Relaxed structures: CsKSe5

One point defect at a time was put into CsKSe5: Se vacancy (site 2 of 3); Cs vacancy. The perfect cell has 28 atoms. Its lattice was held, and the atoms relaxed.

CsKSe5 (Cm), relaxed in PBEsol:
{"group": "Cm", "cell": {"a": 10.885, "b": 8.572, "c": 5.155, "beta": 117.65}, "sites": [["Cs", "2a", 0.0045, 0, 0.0004], ["K", "2a", 0.3687, 0, 0.7276], ["Se", "2a", 0.1823, 0.5, 0.3637], ["Se", "4b", 0.1018, 0.2786, 0.6175], ["Se", "4b", 0.268, 0.2767, 0.1215]]}

CsKSe5 (Cm), relaxed in r2SCAN:
{"group": "Cm", "cell": {"a": 11.245, "b": 8.638, "c": 5.198, "beta": 115.91}, "sites": [["Cs", "2a", 0.499, 0.5, 0.9987], ["K", "2a", 0.1292, 0.5, 0.2702], ["Se", "2a", 0.3173, 0, 0.6312], ["Se", "4b", 0.237, 0.2267, 0.8905], ["Se", "4b", 0.3926, 0.2198, 0.3746]]}

A neutral Se vacancy (site 2 of 3) in CsKSe5 (Cm), 28-atom cell, relaxed in PBEsol:
27
Lattice="2.3306 8.5724 -4.5985 2.3306 -8.5724 -4.5985 -10.8842 0 0.1467" pbc="T T T"
Se 0.485 0.192 -7.599
Se -1.238 1.796 -6.393
Se -6.541 -2.334 -6.191
Se -6.53 2.387 -6.178
K 1.544 4.365 -5.851
K 1.659 -4.24 -5.848
K -3.996 0.014 -5.692
Cs -3.079 -4.21 -4.524
Cs -3.072 4.29 -4.528
Cs -8.541 0.009 -4.405
Se -0.574 1.801 -4.111
Se -0.538 -6.66 -4.032
Se -5.941 -6.207 -3.957
Se -0.371 -2.066 -3.982
Se -0.453 6.635 -3.954
Se -5.941 -2.336 -3.883
Se -5.913 2.412 -3.877
Se -5.881 6.223 -3.833
Se -1.785 -0.337 -3.055
Se -7.458 -4.232 -2.754
Se -7.412 4.324 -2.783
Se -3.455 -1.967 -1.65
Se -3.489 1.993 -1.718
Se -8.913 2.409 -1.649
Se -8.918 -2.413 -1.531
K -6.242 0.048 -1.179
Cs 0.026 -0.001 -0.05

A neutral Cs vacancy in CsKSe5 (Cm), 28-atom cell, relaxed in PBEsol:
27
Lattice="2.3306 8.5724 -4.5985 2.3306 -8.5724 -4.5985 -10.8842 0 0.1467" pbc="T T T"
Se 0.439 0 -7.52
Se -1.069 -1.94 -6.295
Se -1.069 1.94 -6.295
Se -6.505 -2.345 -6.215
Se -6.505 2.345 -6.215
K -3.967 0 -6.048
K 1.586 -4.362 -5.808
K 1.586 4.362 -5.808
Cs 2.333 0 -4.607
Cs -3.091 -4.314 -4.51
Cs -3.091 4.314 -4.51
Se -0.419 -6.72 -3.993
Se -0.509 -1.93 -3.992
Se -0.509 1.93 -3.992
Se -0.419 6.72 -3.993
Se -6.014 -6.24 -3.943
Se -5.976 -2.379 -3.911
Se -5.976 2.379 -3.911
Se -6.014 6.24 -3.943
Se -1.96 0 -2.853
Se -7.462 -4.238 -2.783
Se -7.462 4.238 -2.783
Se -3.382 -1.881 -1.671
Se -3.382 1.881 -1.671
Se -8.871 -2.353 -1.636
Se -8.871 2.353 -1.636
K -6.263 0 -1.111

A neutral Cs vacancy in CsKSe5 (Cm), 28-atom cell, relaxed in r2SCAN:
27
Lattice="2.308 8.6383 -4.6579 2.308 -8.6383 -4.6579 -11.2449 0 -0.0877" pbc="T T T"
Se 0.331 0 -7.707
Se -1.199 -1.954 -6.455
K -4.274 0 -6.475
Se -1.199 1.954 -6.455
Se -6.853 -2.372 -6.401
Se -6.853 2.372 -6.401
K 1.523 -4.383 -5.87
K 1.523 4.383 -5.87
Cs -3.323 -4.317 -4.699
Cs 2.251 0 -4.668
Cs -3.323 4.317 -4.699
Se -6.23 -6.333 -4.254
Se -6.23 6.333 -4.254
Se -0.525 -6.776 -4.154
Se -0.655 -1.974 -4.174
Se -0.655 1.974 -4.174
Se -0.525 6.776 -4.154
Se -6.307 -2.363 -4.127
Se -6.307 2.363 -4.127
Se -7.809 -4.099 -2.962
Se -2.084 0 -2.974
Se -7.809 4.099 -2.962
Se -9.212 -2.364 -1.826
Se -9.212 2.364 -1.826
Se -3.476 -1.892 -1.742
Se -3.476 1.892 -1.742
K -6.483 0 -1.211
